Relaxed structures: GeSi3O8

In GeSi3O8, a fraction x of the Ge atoms was replaced by Sn. Every composition used one cell of 24 atoms with 2 of these sites, and the atoms and the lattice relaxed.

SnGeSi6O16 (C2), relaxed in r2SCAN:
{"group": "C2", "cell": {"a": 15.781, "b": 7.11, "c": 7.139, "beta": 116.65}, "sites": [["Ge", "2a", 0, 0.6891, 0], ["O", "4c", 0.0267, 0.5475, 0.8341], ["O", "4c", 0.0333, 0.0421, 0.3241], ["O", "4c", 0.1025, 0.818, 0.1411], ["O", "4c", 0.1132, 0.3417, 0.6703], ["O", "4c", 0.1602, 0.6992, 0.7517], ["O", "4c", 0.1675, 0.1643, 0.2252], ["O", "4c", 0.2099, 0.4589, 0.0622], ["O", "4c", 0.2133, 0.9236, 0.532], ["Si", "4c", 0.1285, 0.5124, 0.8322], ["Si", "4c", 0.1296, 0.9885, 0.3092], ["Si", "4c", 0.2491, 0.8089, 0.7487], ["Sn", "2b", 0, 0.2007, 0.5]]}

SnSi3O8 (C2), relaxed in r2SCAN:
{"group": "C2", "cell": {"a": 7.153, "b": 7.103, "c": 7.158, "beta": 90.27}, "sites": [["O", "4c", 0.0422, 0.8276, 0.7686], ["O", "4c", 0.0731, 0.1858, 0.6715], ["O", "4c", 0.1659, 0.4478, 0.4263], ["O", "4c", 0.2112, 0.5346, 0.0638], ["Si", "2b", 0, 0.3141, 0.5], ["Si", "4c", 0.1868, 0, 0.7356], ["Sn", "2a", 0, 0.6941, 0]]}
